Trigonal LiLaBr4 from first principles

This crystal was derived from LiBiBr4 (R-3m; itself made from PbI2 by substitution) by replacing Bi by La.

How was it computed?
Structure relaxed by PBE+D3(BJ) in the program VASP. Also run on that structure: the hybrid HSE06 (VASP). Relaxed separately: the machine-learned potential PET-MAD-S 1.6+D3(BJ).

Computing times, on virtual CPUs of a shared server
Method | k-points | One run
PBE+D3(BJ) (VASP) | 7×7×7 | 4.6 min on 1 CPU
MS2 (VASP) | 7×7×7 | 4.7 min on 4 CPUs
HSE06 (VASP) | 4×4×4 | 8.1 min on 12 CPUs
PET-MAD-S 1.6+D3(BJ) | n/a | under 1 s on 1 CPU
One run is the wall time to compute the 6-atom cell from scratch, at fixed geometry with those k-points, plus any analysis of its bands, orbitals and charges, which differs between methods.

The cell's proportions changed by 68% as it relaxed. A machine-learned potential finds that this structure, once disturbed, distorts and gains at least 340 meV per atom. The formation energy's elemental references include the Br2 molecule.

Where are the atoms?
The crystal is trigonal, R-3m (No. 166, hexagonal axes), with a = 4.987 Å, c = 22.897 Å. Its sites are Li 3a (0, 0, 0); Br 6c (0, 0, 0.1242), 6c (0, 0, 0.2837); La 3b (0, 0, 1/2). Li has 8 Br at 2.84 to 3.09 Å.

What does the calculation predict?
Property | Method and value
Band gap (eV) | PBE+D3(BJ) gives 1.87, HSE06 gives 3.19
Formation energy (eV/atom) | PBE+D3(BJ) gives −1.736, PET-MAD-S 1.6+D3(BJ) gives −1.915
Volume per atom (Å³) | PBE+D3(BJ) gives 27.40, PET-MAD-S 1.6+D3(BJ) gives 27.65
Highest TO phonon at Γ (cm⁻¹) | PBE+D3(BJ) gives 192, PET-MAD-S 1.6+D3(BJ) gives 173

In PBE+D3(BJ) the gap is direct; the valence edge is mainly Br p; the conduction edge is mainly La f. Local-orbital vdW-DF-C09 in the program SIESTA disagrees on the highest TO phonon at Γ, giving 275 cm⁻¹.

What is known of its stability?
At 0 K, PBE+D3(BJ) finds it unstable, with imaginary vibration at the zone centre (down to 145i cm⁻¹).